Relaxed structures: InAlP2

In InAlP2, every Al atom was replaced by Ga or Au. Each began in the structure of InAlP2, and the atoms and the lattice relaxed within its symmetry.

InGaP2 (R3m), held on the lattice of InAlP2, relaxed in PBEsol (VASP):
{"group": "R3m", "cell": {"a": 4.01, "c": 19.661}, "sites": [["Ga", "3a", 0, 0, 0], ["In", "3a", 0, 0, 0.5006], ["P", "3a", 0, 0, 0.1195], ["P", "3a", 0, 0, 0.6299]]}
